Relaxed structures: FeCoPd

In FeCoPd, every Fe atom was replaced by Mn, Ni or Pt. Each began in the structure of FeCoPd, and the atoms and the lattice relaxed within its symmetry.

FeCoPd (P3m1), spin-polarized, unstable to distortion according to a learned potential, relaxed in PBE (VASP):
{"group": "P3m1", "cell": {"a": 2.698, "c": 6.202}, "sites": [["Co", "1c", "2/3", "1/3", 0.6855], ["Fe", "1a", 0, 0, 0.9831], ["Pd", "1b", "1/3", "2/3", 0.3313]]}

PtCoPd (P3m1), held on the lattice of FeCoPd, spin-polarized, relaxed in PBE (VASP):
{"group": "P3m1", "cell": {"a": 2.698, "c": 6.202}, "sites": [["Co", "1c", "2/3", "1/3", 0.6651], ["Pd", "1b", "1/3", "2/3", 0.3488], ["Pt", "1a", 0, 0, 0.9861]]}
